Computed properties of VMoIrCu (Pmmm)

This crystal was built from VMoIrRh (Pmmm) by replacing Rh by Cu.

Structure relaxed by r2SCAN in our DFT code. Relaxed separately: the hybrid HSE06 (our DFT code).

Computing times, on virtual CPUs of a shared AMD EPYC server
Method | k-points | One run
r2SCAN (our DFT code) | 11×11×11 | 63 s on 1 CPU
MS-PBEl (VASP) | 11×11×11 | not given
r2SCAN+SOC (our DFT code) | 11×11×11 | 68 s on 2 CPUs
HSE06 (our DFT code) | 9×9×9 | 38 s on 4 CPUs
HSEsol (our DFT code) | 9×9×9 | 46 s on 4 CPUs
One run is the wall time to compute the 4-atom cell from scratch, at fixed geometry with those k-points, plus any analysis of its bands, orbitals and charges, which differs between methods.

The plasma energy is the unscreened one, from the bands' slopes on the Fermi surface, which was sampled on a fine grid of its own, and not on the k-mesh. It is not the plasmon's energy, which is shifted by transitions between bands. Among metals that have been measured, Drude fits to optical data mostly come within 10% of such values for simple and noble metals. They are up to about 40% lower for transition metals and their compounds, and lower still for strongly correlated ones. The mean over directions is a root mean square. Spin-orbit coupling can matter with Ir: in tests on metals with 5d elements, it lowered the plasma energy by 5% typically and 17% at most. The resistivity is only the part that phonons cause in a perfect, ordered crystal, by the Boltzmann equation with harmonic phonons and no thermal expansion. In tests, half of 74 compounds measured 1.1 to 2 times r2SCAN's value, or 1.2 to 2.1 times PBEsol's, in part from their defects. A quarter measured more, carbides often several times as much, and a few about a third less than was computed. Spin-orbit coupling is left out, and can matter with Ir: in tests with Ta, W, Re, Ir and Pt, leaving it out put the resistivity 4 to 36% low. The mean over directions is the inverse of the mean conductivity, and is near a polycrystal's value. HSE06 tends to make a metal's bands too wide and its moments too large, so a GGA is often nearer to measurement.

data_VMoIrCu
_symmetry_space_group_name_H-M 'Pmmm'
_symmetry_Int_Tables_number 47
_cell_length_a 3.667
_cell_length_b 3.783
_cell_length_c 3.901
_cell_angle_alpha 90
_cell_angle_beta 90
_cell_angle_gamma 90
loop_
_atom_site_label
_atom_site_fract_x
_atom_site_fract_y
_atom_site_fract_z
V1 0 0 0
Mo1 0.5 0.5 0
Cu1 0 0.5 0.5
Ir1 0.5 0 0.5

At 0 K, r2SCAN finds no imaginary vibration in a supercell of 256 atoms.

Property | Method and value
Formation energy (eV/atom) | r2SCAN gives −0.138, HSE06 gives −0.106
Volume per atom (Å³) | r2SCAN gives 13.53, HSE06 gives 13.42
Resistivity from phonons at 300 K (mean over directions), in μΩ cm | r2SCAN gives 17.0
Drude plasma energy (mean over directions), in eV | r2SCAN gives 5.74

It has no band gap in r2SCAN, and the states at the Fermi level are mainly V d, Mo d and Ir d. It has none in HSE06 or HSEsol either.